Relaxed structures: BaFCl

In BaFCl, one Cl atom in 8 was replaced by S or Br. All runs used one cell of 24 atoms, in which the atoms and the lattice relaxed.

BaFCl (P4/nmm), relaxed in PBEsol (ABINIT):
{"group": "P4/nmm", "origin": 2, "cell": {"a": 4.365, "c": 7.202}, "sites": [["Ba", "2c", 0.25, 0.25, 0.2059], ["Cl", "2c", 0.25, 0.25, 0.6472], ["F", "2a", 0.25, 0.75, 0]]}

S substituting for Cl in BaFCl (P4/nmm), 1 in 8, spin-polarized, relaxed in PBEsol (ABINIT):
{"group": "I4mm", "cell": {"a": 8.733, "c": 14.462}, "sites": [["Ba", "2a", 0, 0, 0.0998], ["Ba", "2a", 0, 0, 0.604], ["Ba", "4b", 0, 0.5, 0.1025], ["Ba", "8c", 0.2496, 0.2496, 0.8962], ["Cl", "2a", 0, 0, 0.8233], ["Cl", "4b", 0, 0.5, 0.3233], ["Cl", "8c", 0.2489, 0.2489, 0.176], ["F", "8d", 0, 0.2486, 0.5004], ["F", "8d", 0, 0.2501, 0], ["S", "2a", 0, 0, 0.3309]]}

Br substituting for Cl in BaFCl (P4/nmm), 1 in 8, relaxed in PBEsol (ABINIT):
{"group": "I4mm", "cell": {"a": 8.765, "c": 14.448}, "sites": [["Ba", "2a", 0, 0, 0.0994], ["Ba", "2a", 0, 0, 0.6019], ["Ba", "4b", 0, 0.5, 0.1035], ["Ba", "8c", 0.2484, 0.2484, 0.898], ["Br", "2a", 0, 0, 0.3223], ["Cl", "2a", 0, 0, 0.8245], ["Cl", "4b", 0, 0.5, 0.3245], ["Cl", "8c", 0.2494, 0.2494, 0.6757], ["F", "8d", 0, 0.2505, 0.0002], ["F", "8d", 0, 0.2509, 0.5001]]}
